Relaxed structures: Al2AsSb

The amount of Zn in Al2AsSb was varied, by putting it in place of one Al atom (site 1 of 6) in cells of 48 and 12 atoms. In each cell the atoms and the lattice relaxed.

Al2AsSb (P3m1), relaxed in rSCAN (GPAW):
{"group": "P3m1", "cell": {"a": 4.176, "c": 20.684}, "sites": [["Al", "1b", "1/3", "2/3", 0.3311], ["Al", "1b", "1/3", "2/3", 0.6641], ["Al", "1b", "1/3", "2/3", 0.9977], ["Al", "1c", "2/3", "1/3", 0.1542], ["Al", "1c", "2/3", "1/3", 0.5081], ["Al", "1c", "2/3", "1/3", 0.8415], ["As", "1b", "1/3", "2/3", 0.5445], ["As", "1b", "1/3", "2/3", 0.878], ["As", "1c", "2/3", "1/3", 0.0346], ["Sb", "1b", "1/3", "2/3", 0.2025], ["Sb", "1c", "2/3", "1/3", 0.379], ["Sb", "1c", "2/3", "1/3", 0.7125]]}

Zn substituting for Al (site 1 of 6) in Al2AsSb (P3m1), 4.17% Zn, relaxed in r2SCAN (our DFT code):
{"group": "P3m1", "cell": {"a": 8.328, "c": 20.779}, "sites": [["Al", "1a", 0, 0, 0.3292], ["Al", "1a", 0, 0, 0.6635], ["Al", "1c", "2/3", "1/3", 0.1518], ["Al", "1c", "2/3", "1/3", 0.5078], ["Al", "1c", "2/3", "1/3", 0.8446], ["Al", "3d", 0.0054, 0.5027, 0.9996], ["Al", "3d", 0.1651, 0.3302, 0.8437], ["Al", "3d", 0.1665, 0.333, 0.5078], ["Al", "3d", 0.1675, 0.335, 0.1508], ["Al", "3d", 0.5, 0, 0.3304], ["Al", "3d", 0.5001, 0.0002, 0.663], ["As", "1a", 0, 0, 0.5446], ["As", "1a", 0, 0, 0.8783], ["As", "1c", "2/3", "1/3", 0.0338], ["As", "3d", 0.0008, 0.5004, 0.8792], ["As", "3d", 0.1661, 0.3323, 0.0339], ["As", "3d", 0.5001, 0.0001, 0.5442], ["Sb", "1a", 0, 0, 0.2016], ["Sb", "1c", "2/3", "1/3", 0.3794], ["Sb", "1c", "2/3", "1/3", 0.7143], ["Sb", "3d", 0.0001, 0.5001, 0.2029], ["Sb", "3d", 0.1663, 0.3327, 0.3792], ["Sb", "3d", 0.1671, 0.3342, 0.7137], ["Zn", "1a", 0, 0, 0.9978]]}

Zn substituting for Al (site 1 of 6) in Al2AsSb (P3m1), 4.17% Zn, relaxed in PBEsol (our DFT code):
{"group": "P3m1", "cell": {"a": 8.307, "c": 20.721}, "sites": [["Al", "1a", 0, 0, 0.3291], ["Al", "1a", 0, 0, 0.6637], ["Al", "1c", "2/3", "1/3", 0.1515], ["Al", "1c", "2/3", "1/3", 0.5079], ["Al", "1c", "2/3", "1/3", 0.8449], ["Al", "3d", 0.0001, 0.5, 0.3303], ["Al", "3d", 0.0056, 0.5028, 0.9997], ["Al", "3d", 0.1651, 0.3302, 0.8438], ["Al", "3d", 0.1665, 0.3329, 0.508], ["Al", "3d", 0.1675, 0.335, 0.1506], ["Al", "3d", 0.5002, 0.0004, 0.6631], ["As", "1a", 0, 0, 0.5446], ["As", "1a", 0, 0, 0.8788], ["As", "1c", "2/3", "1/3", 0.0332], ["As", "3d", 0.0009, 0.5005, 0.8792], ["As", "3d", 0.1652, 0.3303, 0.0332], ["As", "3d", 0.5001, 0.0001, 0.5441], ["Sb", "1a", 0, 0, 0.2015], ["Sb", "1c", "2/3", "1/3", 0.3795], ["Sb", "1c", "2/3", "1/3", 0.7147], ["Sb", "3d", 0.0002, 0.5001, 0.2028], ["Sb", "3d", 0.1663, 0.3325, 0.3794], ["Sb", "3d", 0.1671, 0.3343, 0.714], ["Zn", "1a", 0, 0, 0.9977]]}

Zn substituting for Al (site 1 of 6) in Al2AsSb (P3m1), 16.7% Zn, relaxed in r2SCAN (our DFT code):
12
Lattice="-2.081 3.6044 0 -2.081 -3.6044 0 0 0 20.7542" pbc="T T T"
As -2.081 1.201 0.681
Al -2.081 1.201 3.09
Sb -2.081 -1.201 4.198
Al -2.081 -1.201 6.85
Sb -2.081 1.201 7.88
Al -2.081 1.201 10.56
As -2.081 -1.201 11.306
Al -2.081 -1.201 13.788
Sb -2.081 1.201 14.823
Al -2.081 1.201 17.539
As -2.081 -1.201 18.226
Zn -2.081 -1.201 20.731

Zn substituting for Al (site 1 of 6) in Al2AsSb (P3m1), 16.7% Zn, relaxed in PBEsol (our DFT code):
12
Lattice="-2.0744 3.5929 0 -2.0744 -3.5929 0 0 0 20.674" pbc="T T T"
As -2.074 1.198 0.644
Al -2.074 1.198 3.056
Sb -2.074 -1.198 4.17
Al -2.074 -1.198 6.815
Sb -2.074 1.198 7.85
Al -2.074 1.198 10.521
As -2.074 -1.198 11.263
Al -2.074 -1.198 13.741
Sb -2.074 1.198 14.783
Al -2.074 1.198 17.487
As -2.074 -1.198 18.174
Zn -2.074 -1.198 20.666

Zn substituting for Al (site 1 of 6) in Al2AsSb (P3m1), 16.7% Zn, relaxed in WC (GPAW):
12
Lattice="-2.0746 3.5934 0 -2.0746 -3.5934 0 0 0 20.6714" pbc="T T T"
As -2.075 1.198 0.647
Al -2.075 1.198 3.063
Sb -2.075 -1.198 4.172
Al -2.075 -1.198 6.815
Sb -2.075 1.198 7.847
Al -2.075 1.198 10.516
As -2.075 -1.198 11.261
Al -2.075 -1.198 13.741
Sb -2.075 1.198 14.779
Al -2.075 1.198 17.48
As -2.075 -1.198 18.172
Zn -2.075 -1.198 20.663

Zn substituting for Al (site 1 of 6) in Al2AsSb (P3m1), 16.7% Zn, relaxed in rSCAN (GPAW):
12
Lattice="-2.0792 3.6014 0 -2.0792 -3.6014 0 0 0 20.7415" pbc="T T T"
As -2.079 1.2 0.683
Al -2.079 1.2 3.092
Sb -2.079 -1.2 4.196
Al -2.079 -1.2 6.846
Sb -2.079 1.2 7.873
Al -2.079 1.2 10.549
As -2.079 -1.2 11.298
Al -2.079 -1.2 13.779
Sb -2.079 1.2 14.813
Al -2.079 1.2 17.526
As -2.079 -1.2 18.218
Zn -2.079 -1.2 20.72
